Relaxed structures: KCr3O8

A uniaxial stress strained KCr3O8 along [001]. Positive strain is tensile. The atoms and the rest of the lattice relaxed, so that the only stress is the imposed one.

KCr3O8 (C2/m), spin-polarized, relaxed in PBEsol (VASP):
{"group": "C2/m", "cell": {"a": 8.611, "b": 5.419, "c": 7.619, "beta": 94.21}, "sites": [["Cr", "2c", 0, 0, 0.5], ["Cr", "4i", 0.1315, 0.5, 0.2951], ["K", "2a", 0, 0, 0], ["O", "4i", 0.1845, 0.5, 0.0972], ["O", "4i", 0.2169, 0, 0.5595], ["O", "8j", 0.0243, 0.2456, 0.3224]]}

KCr3O8 (C2/m), -2% uniaxial strain along [001], spin-polarized, relaxed in PBEsol (VASP):
{"group": "C2/m", "cell": {"a": 8.642, "b": 5.438, "c": 7.466, "beta": 94.0}, "sites": [["Cr", "2c", 0, 0, 0.5], ["Cr", "4i", 0.1322, 0.5, 0.2921], ["K", "2a", 0, 0, 0], ["O", "4i", 0.1845, 0.5, 0.0899], ["O", "4i", 0.216, 0, 0.5612], ["O", "8j", 0.0256, 0.2463, 0.3205]]}

KCr3O8 (C2/m), -1% uniaxial strain along [001], spin-polarized, relaxed in PBEsol (VASP):
{"group": "C2/m", "cell": {"a": 8.629, "b": 5.428, "c": 7.543, "beta": 94.07}, "sites": [["Cr", "2c", 0, 0, 0.5], ["Cr", "4i", 0.132, 0.5, 0.2936], ["K", "2a", 0, 0, 0], ["O", "4i", 0.1846, 0.5, 0.0936], ["O", "4i", 0.2164, 0, 0.5605], ["O", "8j", 0.0251, 0.2459, 0.3215]]}

KCr3O8 (C2/m), +1% uniaxial strain along [001], spin-polarized, relaxed in PBEsol (VASP):
{"group": "C2/m", "cell": {"a": 8.605, "b": 5.41, "c": 7.695, "beta": 94.19}, "sites": [["Cr", "2c", 0, 0, 0.5], ["Cr", "4i", 0.1317, 0.5, 0.2964], ["K", "2a", 0, 0, 0], ["O", "4i", 0.185, 0.5, 0.1005], ["O", "4i", 0.2169, 0, 0.5592], ["O", "8j", 0.0244, 0.2453, 0.3235]]}

KCr3O8 (C2/m), +2% uniaxial strain along [001], spin-polarized, relaxed in PBEsol (VASP):
{"group": "C2/m", "cell": {"a": 8.594, "b": 5.402, "c": 7.771, "beta": 94.19}, "sites": [["Cr", "2c", 0, 0, 0.5], ["Cr", "4i", 0.1317, 0.5, 0.298], ["K", "2a", 0, 0, 0], ["O", "4i", 0.1855, 0.5, 0.1041], ["O", "4i", 0.2172, 0, 0.5585], ["O", "8j", 0.0242, 0.2451, 0.3247]]}

KCr3O8 (C2/m), +2% uniaxial strain along [001], other dimensions held, spin-polarized, relaxed in PBEsol (VASP):
{"group": "C2/m", "cell": {"a": 8.612, "b": 5.419, "c": 7.772, "beta": 94.31}, "sites": [["Cr", "2c", 0, 0, 0.5], ["Cr", "4i", 0.1314, 0.5, 0.2983], ["K", "2a", 0, 0, 0], ["O", "4i", 0.1846, 0.5, 0.1043], ["O", "4i", 0.2169, 0, 0.5589], ["O", "8j", 0.0245, 0.2454, 0.3252]]}
